Monoclinic Sr2ScNbO6 from first principles

This crystal was built from Ba2LaNbO6 (C2/m) by replacing Ba by Sr, then replacing La by Sc.

Structure relaxed by HSE06 in the program VASP. Also run on that structure: SCAN+rVV10 (VASP). Relaxed separately: r2SCAN (VASP) and the machine-learned potential MACE-MPA-0.

Computing times, on virtual CPUs of a shared Intel Xeon server
Method | k-points | One run
HSE06 (VASP) | 3×3×3 | 6 min on 16 CPUs
r2SCAN (VASP) | 6×6×6 | 3.8 min on 4 CPUs
SCAN+rVV10 (VASP) | 6×6×6 | 5 min on 2 CPUs
mBJ (VASP) | 6×6×6 | 18 min on 2 CPUs
MACE-MPA-0 | n/a | under 1 s on 1 CPU
One run is the wall time to compute the 10-atom cell from scratch, at fixed geometry with those k-points, plus any analysis of its bands, orbitals and charges, which differs between methods. Semilocal runs correct the energies, forces and stresses of HSE06 (VASP) for a coarse k-mesh, and a single run's time leaves them out.

SCAN+rVV10 is the meta-GGA SCAN with nonlocal correlation for dispersion forces. SCAN+rVV10 typically makes a semiconductor's gap 0.8 eV too narrow. The HSE06 k-mesh is coarse, which can put its gap about 0.05 eV off.

Monoclinic, C2/m (No. 12), with a = 9.843 Å, b = 5.695 Å, c = 5.721 Å, β = 125.4°
O 4i (0.258, 0, 0.194), 8j (0.034, 0.256, 0.292)
Nb 2d (0, 1/2, 1/2)
Sr 4i (0.250, 0, 0.744)
Sc 2a (0, 0, 0)

Sr has 5 O at 2.53 to 2.65 Å; Sc has 6 O at 2.09 to 2.10 Å; Nb has 6 O at 1.98 Å.

At 0 K, MACE-MPA-0 finds it unstable, with imaginary vibration in a supercell of 80 atoms (down to 63i cm⁻¹).

Method | Band gap (eV) | Formation energy (eV/atom) | Volume per atom (Å³) | Bulk modulus (GPa)
HSE06 | 4.55 | −3.297 | 13.07 | n/a
r2SCAN | 3.46 | −3.467 | 13.17 | n/a
MACE-MPA-0 | n/a | −3.246 | 13.58 | 143
SCAN+rVV10 | 3.50 | n/a | n/a | n/a

In HSE06 the gap is indirect; the valence edge is mainly O p; the conduction edge is mainly Nb d and Sc d.

A sample of this composition has been made, with a cell that fits P21/c (Barnes et al., 2006).